Relaxed structures: Rb2InBiI6

Hydrostatic pressure was applied to Rb2InBiI6. The atoms and the lattice relaxed at each pressure.

Rb2InBiI6 (R3), relaxed in optB88-vdW (CP2K):
{"group": "R3", "cell": {"a": 8.86, "c": 21.585}, "sites": [["Bi", "3a", 0, 0, 0.2892], ["I", "9b", 0.0258, 0.6178, 0.0434], ["I", "9b", 0.0751, 0.3422, 0.8761], ["In", "3a", 0, 0, 0.7839], ["Rb", "3a", 0, 0, 0.5094], ["Rb", "3a", 0, 0, 0.9979]]}

Rb2InBiI6 (R3), at 1 GPa, relaxed in PBEsol (our DFT code):
{"group": "R3", "cell": {"a": 8.667, "c": 19.888}, "sites": [["Bi", "3a", 0, 0, 0.2865], ["I", "9b", 0.0213, 0.6035, 0.042], ["I", "9b", 0.0835, 0.3405, 0.8703], ["In", "3a", 0, 0, 0.7832], ["Rb", "3a", 0, 0, 0.0098], ["Rb", "3a", 0, 0, 0.5226]]}

Rb2InBiI6 (R3), at 1 GPa, relaxed in HSE06 (our DFT code):
{"group": "R3", "cell": {"a": 8.754, "c": 20.692}, "sites": [["Bi", "3a", 0, 0, 0.2879], ["I", "9b", 0.0232, 0.6039, 0.0407], ["I", "9b", 0.0854, 0.345, 0.8732], ["In", "3a", 0, 0, 0.7848], ["Rb", "3a", 0, 0, 0.0071], ["Rb", "3a", 0, 0, 0.5172]]}

Rb2InBiI6 (R3), at 2 GPa, relaxed in PBEsol (our DFT code):
{"group": "R3", "cell": {"a": 8.77, "c": 18.105}, "sites": [["Bi", "3a", 0, 0, 0.2834], ["I", "9b", 0.0259, 0.6169, 0.0425], ["I", "9b", 0.0738, 0.3492, 0.8616], ["In", "3a", 0, 0, 0.7807], ["Rb", "3a", 0, 0, 0.0147], ["Rb", "3a", 0, 0, 0.5476]]}

Rb2InBiI6 (R3), at 3 GPa, relaxed in PBEsol (our DFT code):
{"group": "R3", "cell": {"a": 8.777, "c": 17.175}, "sites": [["Bi", "3a", 0, 0, 0.2809], ["I", "9b", 0.0346, 0.7392, 0.3796], ["I", "9b", 0.0653, 0.3405, 0.8611], ["In", "3a", 0, 0, 0.7721], ["Rb", "3a", 0, 0, 0.0138], ["Rb", "3a", 0, 0, 0.5497]]}

Rb2InBiI6 (R3), at 3 GPa, relaxed in r2SCAN (our DFT code):
{"group": "R3", "cell": {"a": 8.842, "c": 17.863}, "sites": [["Bi", "3a", 0, 0, 0.2825], ["I", "9b", 0.0299, 0.6221, 0.0426], ["I", "9b", 0.0703, 0.3478, 0.8615], ["In", "3a", 0, 0, 0.7785], ["Rb", "3a", 0, 0, 0.0155], ["Rb", "3a", 0, 0, 0.55]]}

Rb2InBiI6 (R3), at 3 GPa, relaxed in HSE06 (our DFT code):
{"group": "R3", "cell": {"a": 8.818, "c": 18.087}, "sites": [["Bi", "3a", 0, 0, 0.2835], ["I", "9b", 0.027, 0.6182, 0.0415], ["I", "9b", 0.0737, 0.3525, 0.8618], ["In", "3a", 0, 0, 0.7815], ["Rb", "3a", 0, 0, 0.0165], ["Rb", "3a", 0, 0, 0.5476]]}

Rb2InBiI6 (R3), at 4 GPa, relaxed in PBEsol (our DFT code):
{"group": "R3", "cell": {"a": 8.764, "c": 16.544}, "sites": [["Bi", "3a", 0, 0, 0.2798], ["I", "9b", 0.0284, 0.7361, 0.3811], ["I", "9b", 0.0599, 0.3366, 0.8608], ["In", "3a", 0, 0, 0.7688], ["Rb", "3a", 0, 0, 0.014], ["Rb", "3a", 0, 0, 0.5506]]}

Rb2InBiI6 (R3), at 4 GPa, relaxed in r2SCAN (our DFT code):
{"group": "R3", "cell": {"a": 8.836, "c": 17.132}, "sites": [["Bi", "3a", 0, 0, 0.2802], ["I", "9b", 0.0324, 0.7393, 0.3789], ["I", "9b", 0.063, 0.338, 0.8619], ["In", "3a", 0, 0, 0.7704], ["Rb", "3a", 0, 0, 0.0152], ["Rb", "3a", 0, 0, 0.5504]]}

Rb2InBiI6 (R3), at 4 GPa, relaxed in HSE06 (our DFT code):
{"group": "R3", "cell": {"a": 8.813, "c": 17.285}, "sites": [["Bi", "3a", 0, 0, 0.2812], ["I", "9b", 0.0337, 0.7404, 0.3787], ["I", "9b", 0.0656, 0.3415, 0.8618], ["In", "3a", 0, 0, 0.7721], ["Rb", "3a", 0, 0, 0.0145], ["Rb", "3a", 0, 0, 0.5497]]}

Rb2InBiI6 (R3), at 4 GPa, relaxed in optB88-vdW (CP2K):
{"group": "R3", "cell": {"a": 8.971, "c": 16.64}, "sites": [["Bi", "3a", 0, 0, 0.2796], ["I", "9b", 0.0232, 0.7308, 0.3811], ["I", "9b", 0.0529, 0.3343, 0.8624], ["In", "3a", 0, 0, 0.7663], ["Rb", "3a", 0, 0, 0.0136], ["Rb", "3a", 0, 0, 0.5488]]}
